Relaxed structures: CdI2

In a sheet of CdI2, every I atom was replaced by F, Cl or Br. Each began in the structure of CdI2, and the atoms and the in-plane lattice relaxed within its symmetry.

A sheet of CdF2, relaxed in PBE (GPAW):
3
Lattice="1.7709 3.0674 0 -3.5419 0 0 0 0 15.4592" pbc="T T F"
F 0 0 6.729
Cd -1.771 1.022 7.73
F 0 2.045 8.731

A sheet of CdCl2, relaxed in PBE (GPAW):
3
Lattice="1.9481 3.3742 0 -3.8962 0 0 0 0 16.0044" pbc="T T F"
Cl 0 0 6.564
Cd -1.948 1.125 8.002
Cl 0 2.249 9.44

A sheet of CdCl2, relaxed in PBEsol (SIESTA):
3
Lattice="1.9091 3.3066 0 -3.8182 0 0 0 0 16.0044" pbc="T T F"
Cl 0 0 6.551
Cd -1.909 1.102 8.002
Cl 0 2.204 9.454

A sheet of CdBr2, relaxed in PBE (GPAW):
3
Lattice="2.0302 3.5165 0 -4.0605 0 0 0 0 16.1748" pbc="T T F"
Br 0 0 6.522
Cd -2.03 1.172 8.087
Br 0 2.344 9.653
